Relaxed structures: Ba2SbNbSe6

In Ba2SbNbSe6, every Se atom was replaced by S or Te. Each began in the structure of Ba2SbNbSe6, and the atoms and the lattice relaxed within its symmetry.

Ba2SbNbSe6 (P-3m1), unstable to distortion according to a learned potential, relaxed in r2SCAN (GPAW):
{"group": "P-3m1", "cell": {"a": 7.183, "c": 6.81}, "sites": [["Ba", "2d", "1/3", "2/3", 0.8086], ["Nb", "1a", 0, 0, 0], ["Sb", "1b", 0, 0, 0.5], ["Se", "6i", 0.1687, 0.3374, 0.2278]]}

Ba2SbNbTe6 (P-3m1), unstable to distortion according to a learned potential, relaxed in r2SCAN (GPAW):
{"group": "P-3m1", "cell": {"a": 7.719, "c": 7.168}, "sites": [["Ba", "2d", "1/3", "2/3", 0.7992], ["Nb", "1a", 0, 0, 0], ["Sb", "1b", 0, 0, 0.5], ["Te", "6i", 0.1712, 0.3425, 0.2327]]}

Ba2SbNbS6 (P-3m1), held on the lattice of Ba2SbNbSe6, relaxed in PBEsol (GPAW):
{"group": "P-3m1", "cell": {"a": 7.033, "c": 6.683}, "sites": [["Ba", "2d", "1/3", "2/3", 0.8496], ["Nb", "1a", 0, 0, 0], ["S", "6i", 0.1619, 0.3239, 0.2221], ["Sb", "1b", 0, 0, 0.5]]}
